Relaxed structures: TiPt3

The amount of Zr in TiPt3 was varied, by putting it in place of one Pt atom in cells of 36, 16 and 8 atoms. In each cell the atoms and the lattice relaxed.

Zr substituting for Pt in TiPt3 (Pm-3m), 3.7% Zr, relaxed in r2SCAN (our DFT code):
36
Lattice="3.9311 0.0013 7.8756 -7.8647 3.9373 0.0019 -0.0014 -7.8754 3.9372" pbc="T T T"
Pt 0.009 -1.952 1.957
Pt -5.876 0.004 1.963
Pt -1.938 -0.03 1.967
Pt -3.894 1.95 1.964
Pt -1.954 -5.91 3.907
Ti 0.005 -3.856 3.855
Pt -5.908 -1.97 3.92
Pt -2.009 -1.968 3.942
Ti -3.933 0 3.939
Pt -5.858 1.969 3.936
Ti -3.94 -3.949 3.959
Ti -0.007 -0.081 4.021
Pt -1.959 1.971 3.957
Zr -0.002 -5.906 5.907
Pt -5.903 -3.968 5.912
Pt -1.965 -3.907 5.903
Pt 1.936 -3.907 5.909
Pt -0.01 -1.985 5.919
Pt -3.973 -1.95 5.914
Pt -1.991 -0.004 5.914
Pt 1.964 -0.004 5.904
Pt -3.929 1.966 5.916
Ti -3.925 3.866 7.806
Pt 1.951 -5.903 7.906
Ti -3.928 -3.926 7.856
Ti -0.01 -3.865 7.947
Pt -1.998 -1.955 7.88
Pt 1.965 -1.968 7.876
Ti -3.951 -0.013 7.883
Ti 0.016 0.014 7.87
Pt -1.937 1.956 7.873
Pt -0.016 -5.91 9.816
Pt -1.968 -3.937 9.845
Pt 1.966 -3.932 9.847
Pt -0.007 -1.964 9.838
Pt -3.921 -1.963 9.875

Zr substituting for Pt in TiPt3 (Pm-3m), 3.7% Zr, relaxed in PBEsol (our DFT code):
36
Lattice="3.9119 0.0015 7.8281 -7.8257 3.9131 0.0017 -0.0013 -7.8272 3.9132" pbc="T T T"
Pt 0.008 -1.939 1.945
Pt -5.849 0.004 1.952
Pt -1.935 -0.028 1.954
Pt -3.879 1.939 1.954
Ti 0.004 -3.844 3.844
Pt -1.948 -5.873 3.884
Ti -3.919 -3.922 3.931
Pt -5.876 -1.957 3.896
Pt -1.993 -1.956 3.917
Ti -3.914 0 3.915
Pt -5.834 1.956 3.912
Pt -1.951 1.958 3.933
Ti -0.006 -0.069 3.984
Zr -0.001 -5.87 5.871
Pt -5.87 -3.943 5.875
Pt -1.958 -3.884 5.868
Pt 1.933 -3.885 5.874
Pt -0.009 -1.974 5.883
Pt -3.948 -1.939 5.876
Pt -1.978 -0.004 5.878
Pt 1.953 -0.004 5.87
Pt -3.91 1.956 5.878
Ti -3.909 -3.904 7.812
Pt 1.955 -1.956 7.828
Pt -1.985 -1.944 7.833
Ti -3.928 -0.01 7.834
Ti 0.013 0.011 7.824
Pt -1.931 1.945 7.825
Ti -3.907 3.852 7.769
Pt 1.946 -5.867 7.857
Ti -0.009 -3.85 7.889
Pt -0.014 -5.873 9.759
Pt -1.958 -3.913 9.786
Pt 1.957 -3.907 9.787
Pt -3.902 -1.952 9.813
Pt -0.006 -1.954 9.78

Zr substituting for Pt in TiPt3 (Pm-3m), 3.7% Zr, relaxed in HSE06 (our DFT code):
36
Lattice="3.916 0.0015 7.8543 -7.8358 3.9261 0.0026 -0.0019 -7.8533 3.9266" pbc="T T T"
Pt 0.007 -1.945 1.954
Pt -5.857 0.002 1.96
Pt -1.933 -0.032 1.962
Pt -3.885 1.942 1.959
Ti 0.006 -3.849 3.844
Pt -1.955 -5.893 3.896
Pt -5.884 -1.965 3.907
Pt -2.003 -1.963 3.931
Ti -3.919 0 3.929
Pt -5.835 1.963 3.927
Pt -1.955 1.965 3.95
Ti -3.927 -3.94 3.953
Ti -0.008 -0.077 4.011
Zr -0.002 -5.89 5.891
Pt -5.879 -3.96 5.895
Pt -1.961 -3.893 5.888
Pt 1.931 -3.894 5.893
Pt -0.01 -1.981 5.9
Pt -3.953 -1.941 5.898
Pt -1.981 -0.002 5.898
Pt 1.954 -0.003 5.889
Pt -3.915 1.962 5.904
Ti -3.913 -3.913 7.83
Ti -3.911 3.859 7.789
Pt 1.951 -5.886 7.886
Ti -0.011 -3.857 7.923
Pt 1.957 -1.962 7.855
Pt -1.992 -1.948 7.859
Ti -3.938 -0.016 7.862
Ti 0.016 0.018 7.85
Pt -1.93 1.95 7.852
Pt -0.015 -5.893 9.785
Pt -1.962 -3.926 9.819
Pt 1.96 -3.921 9.82
Pt -0.007 -1.96 9.808
Pt -3.909 -1.959 9.853

Zr substituting for Pt in TiPt3 (Pm-3m), 3.7% Zr, relaxed in HSE12s (our DFT code):
36
Lattice="3.9091 0.0013 7.8414 -7.8225 3.9201 0.0028 -0.0018 -7.8409 3.9202" pbc="T T T"
Pt 0.008 -1.946 1.954
Pt -5.846 0.002 1.956
Pt -1.926 -0.033 1.96
Pt -3.876 1.939 1.955
Ti 0.006 -3.837 3.831
Pt -1.95 -5.885 3.89
Ti -3.92 -3.935 3.948
Pt -5.873 -1.963 3.902
Pt -2.004 -1.96 3.925
Ti -3.913 0 3.922
Pt -5.821 1.96 3.92
Pt -1.952 1.963 3.943
Ti -0.009 -0.083 4.011
Zr -0.002 -5.88 5.881
Pt -5.871 -3.954 5.887
Pt -1.956 -3.887 5.878
Pt 1.924 -3.887 5.882
Pt -0.01 -1.974 5.888
Pt -3.949 -1.938 5.89
Pt -1.98 -0.002 5.888
Pt 1.952 -0.003 5.878
Pt -3.908 1.959 5.898
Ti -3.907 -3.906 7.817
Pt 1.953 -1.959 7.842
Pt -1.991 -1.945 7.845
Ti -3.932 -0.017 7.85
Ti 0.016 0.019 7.836
Pt -1.925 1.946 7.841
Ti -3.905 3.846 7.77
Pt 1.946 -5.876 7.872
Ti -0.011 -3.845 7.916
Pt -0.016 -5.884 9.769
Pt -1.959 -3.92 9.803
Pt 1.955 -3.916 9.805
Pt -3.902 -1.955 9.837
Pt -0.008 -1.957 9.788

Zr substituting for Pt in TiPt3 (Pm-3m), 8.33% Zr, relaxed in r2SCAN (our DFT code):
{"group": "I4/mmm", "cell": {"a": 7.932, "c": 7.887}, "sites": [["Pt", "2b", 0, 0, 0.5], ["Pt", "4c", 0, 0.5, 0], ["Pt", "16n", 0, 0.2541, 0.2434], ["Ti", "8h", 0.2379, 0.2379, 0.5], ["Zr", "2a", 0, 0, 0]]}

Zr substituting for Pt in TiPt3 (Pm-3m), 8.33% Zr, relaxed in PBEsol (our DFT code):
{"group": "I4/mmm", "cell": {"a": 7.874, "c": 7.852}, "sites": [["Pt", "2b", 0, 0, 0.5], ["Pt", "4c", 0, 0.5, 0], ["Pt", "16n", 0, 0.2538, 0.2449], ["Ti", "8h", 0.2398, 0.2398, 0.5], ["Zr", "2a", 0, 0, 0]]}

Zr substituting for Pt in TiPt3 (Pm-3m), 8.33% Zr, relaxed in HSE06 (our DFT code):
{"group": "I4/mmm", "cell": {"a": 7.898, "c": 7.88}, "sites": [["Pt", "2b", 0, 0, 0.5], ["Pt", "4c", 0, 0.5, 0], ["Pt", "16n", 0, 0.2543, 0.2436], ["Ti", "8h", 0.2383, 0.2383, 0.5], ["Zr", "2a", 0, 0, 0]]}

Zr substituting for Pt in TiPt3 (Pm-3m), 8.33% Zr, relaxed in HSE12s (our DFT code):
{"group": "I4/mmm", "cell": {"a": 7.889, "c": 7.865}, "sites": [["Pt", "2b", 0, 0, 0.5], ["Pt", "4c", 0, 0.5, 0], ["Pt", "16n", 0, 0.2543, 0.2431], ["Ti", "8h", 0.2374, 0.2374, 0.5], ["Zr", "2a", 0, 0, 0]]}

Zr substituting for Pt in TiPt3 (Pm-3m), 16.7% Zr, relaxed in r2SCAN (our DFT code):
{"group": "I4/mmm", "cell": {"a": 5.665, "c": 7.876}, "sites": [["Pt", "2a", 0, 0, 0], ["Pt", "8f", 0.25, 0.25, 0.25], ["Ti", "4c", 0, 0.5, 0], ["Zr", "2b", 0, 0, 0.5]]}

Zr substituting for Pt in TiPt3 (Pm-3m), 16.7% Zr, relaxed in PBEsol (our DFT code):
{"group": "I4/mmm", "cell": {"a": 5.62, "c": 7.846}, "sites": [["Pt", "2a", 0, 0, 0], ["Pt", "8f", 0.25, 0.25, 0.25], ["Ti", "4c", 0, 0.5, 0], ["Zr", "2b", 0, 0, 0.5]]}

Zr substituting for Pt in TiPt3 (Pm-3m), 16.7% Zr, relaxed in optB88-vdW (VASP):
{"group": "I4/mmm", "cell": {"a": 5.707, "c": 7.917}, "sites": [["Pt", "2a", 0, 0, 0], ["Pt", "8f", 0.25, 0.25, 0.25], ["Ti", "4c", 0, 0.5, 0], ["Zr", "2b", 0, 0, 0.5]]}

Zr substituting for Pt in TiPt3 (Pm-3m), 16.7% Zr, relaxed in LAK (VASP):
{"group": "I4/mmm", "cell": {"a": 5.738, "c": 7.951}, "sites": [["Pt", "2a", 0, 0, 0], ["Pt", "8f", 0.25, 0.25, 0.25], ["Ti", "4c", 0, 0.5, 0], ["Zr", "2b", 0, 0, 0.5]]}

Zr substituting for Pt in TiPt3 (Pm-3m), 16.7% Zr, relaxed in HSE06 (our DFT code):
{"group": "I4/mmm", "cell": {"a": 5.642, "c": 7.869}, "sites": [["Pt", "2a", 0, 0, 0], ["Pt", "8f", 0.25, 0.25, 0.25], ["Ti", "4c", 0, 0.5, 0], ["Zr", "2b", 0, 0, 0.5]]}

Zr substituting for Pt in TiPt3 (Pm-3m), 16.7% Zr, relaxed in HSE12s (our DFT code):
{"group": "I4/mmm", "cell": {"a": 5.636, "c": 7.856}, "sites": [["Pt", "2a", 0, 0, 0], ["Pt", "8f", 0.25, 0.25, 0.25], ["Ti", "4c", 0, 0.5, 0], ["Zr", "2b", 0, 0, 0.5]]}

Zr substituting for Pt in TiPt3 (Pm-3m), 16.7% Zr, relaxed in LDA (SIESTA):
{"group": "I4/mmm", "cell": {"a": 5.581, "c": 7.796}, "sites": [["Pt", "2a", 0, 0, 0], ["Pt", "8f", 0.25, 0.25, 0.25], ["Ti", "4c", 0, 0.5, 0], ["Zr", "2b", 0, 0, 0.5]]}
